Computed properties of BiSbSe2Te (R-3m)

The starting structure is that of Sb2Se2Te (R-3m), with 1/2 of the Sb replaced by Bi in one ordered arrangement.

Method
The geometry is from PBE+D3(BJ) (VASP, 450 eV cutoff) under symmetry constraints. Values from the machine-learned potential SevenNet-l3i5+D3(BJ) follow a separate relaxation.

Computing times, on virtual CPUs of a shared server
Method | k-points | One run
PBE+D3(BJ) (VASP) | 7×7×7 | 8.9 min on 16 CPUs
SevenNet-l3i5+D3(BJ) | n/a | under 1 s on 1 CPU
One run is the wall time to compute the 10-atom cell from scratch, at fixed geometry with those k-points, plus any analysis of its bands, orbitals and charges, which differs between methods.

Spin-orbit coupling is left out of the properties listed below, though the crystal holds Bi and Te.

Structure
data_BiSbSe2Te
_symmetry_space_group_name_H-M 'R-3m'
_symmetry_Int_Tables_number 166
_cell_length_a 4.172
_cell_length_b 4.172
_cell_length_c 57.487
_cell_angle_alpha 90
_cell_angle_beta 90
_cell_angle_gamma 120
loop_
_atom_site_label
_atom_site_fract_x
_atom_site_fract_y
_atom_site_fract_z
Se1 0 0 0.3543
Se2 0 0 0.1462
Sb1 0 0 0.4538
Te1 0 0 0.2478
Bi1 0 0 0.0482

Bi has 3 Se at 2.87 and 3 Te at 3.23 Å; Sb has 3 Se at 2.83 and 3 Te at 3.14 Å.

Properties
Property | PBE+D3(BJ) | SevenNet-l3i5+D3(BJ)
Band gap (eV) | 0.31 | n/a
Formation energy (eV/atom) | −0.253 | −0.266
Volume per atom (Å³) | 28.88 | 28.94
Bulk modulus (GPa) | n/a | 32
Harmonic-mean electron mass (m_e) | 0.114 | n/a
Harmonic-mean hole mass (m_e) | 0.14 | n/a

In PBE+D3(BJ) the gap is direct; the valence edge is mainly Se p; the conduction edge is mainly Sb p, Bi p and Te s.

Stability
At 0 K, SevenNet-l3i5+D3(BJ) finds no imaginary vibration at the zone centre.